Relaxed structures: Rb2NiF6

Films of Rb2NiF6 with (110) faces were cut to different thicknesses. Each has the bulk's composition, and bare surfaces. Indices refer to the conventional cell of the ordered crystal (Fm-3m). The in-plane lattice was held at the bulk's, and all atoms relaxed.

The (110) surface of Rb2NiF6 (Fm-3m), 5.9 Å film, relaxed in PBEsol (VASP):
18
Lattice="5.936 0 0 0 8.3948 0 0 0 18.4987" pbc="T T F"
F 1.684 4.197 6.648
F 4.252 4.197 6.648
Rb 0 2.224 7.804
Rb 0 6.171 7.804
F 2.968 2.406 7.896
Ni 2.968 4.197 7.88
F 2.968 5.989 7.896
F 1.702 4.197 9.167
F 4.234 4.197 9.167
F 1.266 0 9.331
F 4.67 0 9.331
Ni 0 0 10.619
F 0 1.792 10.603
F 0 6.603 10.603
Rb 2.968 1.973 10.695
Rb 2.968 6.421 10.695
F 1.284 0 11.851
F 4.652 0 11.851

The (110) surface of Rb2NiF6 (Fm-3m), 8.9 Å film, relaxed in PBEsol (VASP):
27
Lattice="5.936 0 0 0 8.3948 0 0 0 21.4665" pbc="T T F"
F 1.678 4.197 6.581
F 4.258 4.197 6.581
Rb 0 2.229 7.82
F 2.968 2.405 7.831
Ni 2.968 4.197 7.806
F 2.968 5.989 7.831
Rb 0 6.165 7.82
F 1.693 4.197 9.083
F 4.243 4.197 9.083
F 1.256 0 9.456
F 4.68 0 9.456
Ni 0 0 10.733
F 0 1.789 10.733
Rb 2.968 2.113 10.733
Rb 2.968 6.281 10.733
F 0 6.606 10.733
F 1.256 0 12.01
F 4.68 0 12.01
F 1.693 4.197 12.383
F 4.243 4.197 12.383
Rb 0 2.229 13.647
F 2.968 2.405 13.636
F 2.968 5.989 13.636
Rb 0 6.165 13.647
Ni 2.968 4.197 13.661
F 1.678 4.197 14.885
F 4.258 4.197 14.885

The (110) surface of Rb2NiF6 (Fm-3m), 11.9 Å film, relaxed in PBEsol (VASP):
36
Lattice="5.936 0 0 0 8.3948 0 0 0 24.4344" pbc="T T F"
F 1.681 4.197 6.586
F 4.255 4.197 6.586
Rb 0 2.233 7.794
F 2.968 2.405 7.839
Ni 2.968 4.197 7.814
F 2.968 5.99 7.839
Rb 0 6.162 7.794
F 1.695 4.197 9.093
F 4.241 4.197 9.093
F 1.259 0 9.389
F 4.677 0 9.389
Ni 0 0 10.663
F 0 1.79 10.671
Rb 2.968 2.112 10.742
Rb 2.968 6.283 10.742
F 0 6.605 10.671
F 1.264 0 11.931
F 4.672 0 11.931
F 1.704 4.197 12.504
F 4.232 4.197 12.504
Rb 0 2.085 13.692
Rb 0 6.31 13.692
F 2.968 2.408 13.764
Ni 2.968 4.197 13.771
F 2.968 5.987 13.764
F 1.709 4.197 15.045
F 4.227 4.197 15.045
F 1.273 0 15.341
F 4.663 0 15.341
Ni 0 0 16.621
F 0 1.792 16.595
Rb 2.968 1.964 16.64
Rb 2.968 6.43 16.64
F 0 6.602 16.595
F 1.287 0 17.849
F 4.649 0 17.849
